Relaxed structures: TaSnSe4

Sheets with different numbers of (100) layers were taken from layered TaSnSe4, stacked as in the bulk. Indices refer to the conventional cell of the ordered crystal (C2/m). Each sheet stands free in vacuum, and its atoms and in-plane lattice relaxed.

A sheet of TaSnSe4 (C2/m), 1 layer, relaxed in PBE+D3(BJ) (VASP):
12
Lattice="3.6193 0 0 0 12.9836 0 0 0 16.4545" pbc="T T F"
Se 1.81 4.322 6.499
Se 1.81 10.847 6.574
Se 0 1.331 6.693
Se 0 7.368 6.745
Ta 0 3.508 8.183
Sn 0 9.692 8.202
Sn 1.81 0.026 8.253
Ta 1.81 6.21 8.271
Se 1.81 2.35 9.709
Se 1.81 8.387 9.761
Se 0 11.854 9.88
Se 0 5.395 9.956

A sheet of TaSnSe4 (C2/m), 2 layers, relaxed in PBE+D3(BJ) (VASP):
24
Lattice="3.6216 0 0 0 12.9755 0 0 0 22.4203" pbc="T T F"
Se 1.811 4.338 6.525
Se 1.811 10.832 6.513
Se 0 1.372 6.66
Se 0 7.328 6.747
Sn 0 9.666 8.135
Sn 1.811 0.03 8.172
Ta 0 3.52 8.214
Ta 1.811 6.208 8.321
Se 1.811 2.326 9.697
Se 1.811 8.41 9.74
Se 0 11.854 9.799
Se 0 5.394 9.988
Se 0 1.054 12.432
Se 0 7.57 12.621
Se 1.811 4.122 12.723
Se 1.811 11.013 12.68
Ta 1.811 0.24 14.1
Ta 0 2.929 14.206
Sn 1.811 6.418 14.249
Sn 0 9.758 14.285
Se 0 12.096 15.674
Se 0 5.076 15.76
Se 1.811 2.11 15.896
Se 1.811 8.592 15.907
